Relaxed structures: MnP

One point defect at a time was put into MnP: Mn-on-P antisite; Mn vacancy; P-on-Mn antisite. The perfect cell has 32 atoms. Its lattice was held, and the atoms relaxed.

MnP (Pnma), spin-polarized, relaxed in PBEsol:
{"group": "Pnma", "cell": {"a": 5.142, "b": 3.072, "c": 5.796}, "sites": [["Mn", "4c", 0.0052, 0.25, 0.1956], ["P", "4c", 0.1856, 0.25, 0.5673]]}

A neutral Mn-on-P antisite in MnP (Pnma), 32-atom cell, spin-polarized, relaxed in PBEsol (doubtful):
32
Lattice="-5.1422 0 -5.796 5.1422 0 -5.796 5.1422 -6.1434 0" pbc="T T T"
Mn -0.03 -0.789 -10.456
Mn 2.547 -3.831 -9.824
P 6.182 -5.375 -9.157
P 0.935 -2.327 -9.063
P 4.19 -3.843 -8.298
P -0.952 -0.765 -8.298
Mn 7.739 -5.375 -7.579
Mn 2.596 -2.3 -7.563
Mn 2.606 -5.375 -7.506
Mn 5.171 -5.375 -6.914
Mn 0.034 -2.312 -6.933
Mn 5.176 -2.296 -6.933
P 1.625 -3.846 -6.173
P 6.776 -3.838 -6.187
P -3.517 -0.762 -6.173
P 1.634 -0.77 -6.187
P 8.676 -5.375 -5.401
P -1.606 -2.312 -5.437
P 3.536 -2.296 -5.437
Mn 3.365 -5.375 -5.288
Mn -0.03 -3.819 -4.66
Mn 5.121 -3.82 -4.677
Mn -0.021 -0.787 -4.677
Mn 2.547 -3.711 -4.039
Mn -2.595 -0.897 -4.039
Mn 2.547 -0.777 -4.028
P 6.11 -5.375 -3.314
P 0.935 -2.28 -3.267
P 4.185 -3.833 -2.518
P -0.957 -0.775 -2.518
Mn 2.596 -2.307 -1.767
Mn 5.149 -5.375 -1.16

A neutral Mn vacancy in MnP (Pnma), 32-atom cell, spin-polarized, relaxed in PBEsol:
31
Lattice="-5.1422 0 -5.796 5.1422 0 -5.796 5.1422 -6.1434 0" pbc="T T T"
Mn -0.013 -0.758 -10.436
Mn 2.543 -3.872 -9.88
P 0.96 -2.309 -9.08
P 6.178 -5.375 -8.995
P 4.197 -3.844 -8.304
P -0.945 -0.763 -8.304
Mn 2.615 -5.375 -7.577
Mn 2.591 -2.364 -7.563
Mn 5.223 -5.375 -6.912
Mn 0.013 -2.351 -6.921
Mn 5.155 -2.257 -6.921
P 6.737 -3.851 -6.252
P 1.595 -0.757 -6.252
P 1.619 -3.863 -6.177
P -3.523 -0.745 -6.177
P 3.545 -5.375 -5.415
P 8.739 -5.375 -5.399
P -1.628 -2.294 -5.401
P 3.514 -2.314 -5.401
Mn 5.129 -3.817 -4.664
Mn -0.013 -0.79 -4.664
Mn -0.013 -3.849 -4.64
Mn 2.543 -0.736 -4.084
Mn 2.547 -3.868 -4.036
Mn -2.595 -0.74 -4.036
P 6.075 -5.375 -3.277
P 0.96 -2.299 -3.284
P 4.101 -3.886 -2.474
P -1.041 -0.721 -2.474
Mn 2.591 -2.244 -1.766
Mn 5.136 -5.375 -1.146

A neutral P-on-Mn antisite in MnP (Pnma), 32-atom cell, spin-polarized, relaxed in PBEsol:
32
Lattice="-5.1422 0 -5.796 5.1422 0 -5.796 5.1422 -6.1434 0" pbc="T T T"
Mn -0.045 -0.938 -10.455
Mn 2.542 -3.901 -9.884
P 5.921 -5.375 -9.231
P 1.018 -2.3 -9.064
P 4.171 -3.85 -8.299
P -0.971 -0.757 -8.299
P 7.751 -5.375 -7.826
Mn 2.586 -5.375 -7.542
Mn 2.589 -2.446 -7.533
Mn 5.236 -5.375 -6.955
Mn 0.012 -2.283 -6.911
Mn 5.154 -2.324 -6.911
P 1.577 -3.886 -6.158
P 6.757 -3.777 -6.193
P 1.615 -0.831 -6.193
P -3.565 -0.721 -6.158
P 3.564 -5.375 -5.426
P 3.476 -2.379 -5.368
P -1.666 -2.228 -5.368
P 8.876 -5.375 -5.238
Mn 5.136 -3.798 -4.65
Mn -0.045 -3.669 -4.659
Mn -0.006 -0.809 -4.65
Mn 2.542 -0.706 -4.088
Mn 2.542 -4.001 -3.945
Mn -2.6 -0.607 -3.945
P 6.078 -5.375 -3.28
P 1.018 -2.307 -3.268
P 4.251 -3.735 -2.545
P -0.891 -0.873 -2.545
Mn 2.589 -2.161 -1.737
Mn 5.061 -5.375 -1.147
